NaTlCdS2 (C2/m)

This crystal was modelled from NaTlCdTe2 (C2/m) by replacing Te by S.

How was it computed?
Our DFT code relaxed the cell in PBEsol, with our DFT code's soft PAW datasets, plane waves to 420 eV, Gaussian smearing of 0.02 eV. That geometry also served for the hybrid HSE06 (VASP). A copy was also relaxed with the machine-learned potential PET-OMAD-S.

Computing times, on virtual CPUs of a shared AMD EPYC server
Method | k-points | One run
PBEsol (our DFT code) | 6×6×6 | 57 s on 1 CPU
r2SCAN (our DFT code) | 6×6×6 | 69 s on 1 CPU
TPSSh (VASP) | 3×3×3 | not given
HSE06 (VASP) | 3×3×3 | not given
PET-OMAD-S | n/a | under 1 s on 1 CPU
One run is the wall time to compute the 10-atom cell from scratch, at fixed geometry with those k-points, plus any analysis of its bands, orbitals and charges, which differs between methods.

Spin-orbit coupling is left out of the properties listed below, though the crystal holds Tl. The formation energy's elemental references include the S8 molecule.

Where are the atoms?
data_NaTlCdS2
_symmetry_space_group_name_H-M 'C2/m'
_symmetry_Int_Tables_number 12
_cell_length_a 16.696
_cell_length_b 4.289
_cell_length_c 7.962
_cell_angle_alpha 90
_cell_angle_beta 118.32
_cell_angle_gamma 90
loop_
_atom_site_label
_atom_site_fract_x
_atom_site_fract_y
_atom_site_fract_z
Na1 0.0835 0 0.2383
Cd1 0.4388 0 0.2732
S1 0.8883 0 0.0767
S2 0.3843 0 0.5248
Tl1 0.2409 0 0.7532

What does the calculation predict?
Method | Band gap (eV) | Formation energy (eV/atom) | Volume per atom (Å³) | Bulk modulus (GPa)
PBEsol | 1.08 | −0.666 | 25.09 | 29
HSE06 | 1.92 | n/a | n/a | n/a
PET-OMAD-S | n/a | −0.662 | 25.01 | 29

In PBEsol the gap is direct; the valence edge is mainly S p. Local-orbital optB88-vdW in the program SIESTA disagrees on the formation energy, giving −0.932 eV/atom. HLE16 in the program VASP disagrees on the band gap, giving 2.51 eV.

What is known of its stability?
At 0 K, PBEsol finds no imaginary vibration at the zone centre.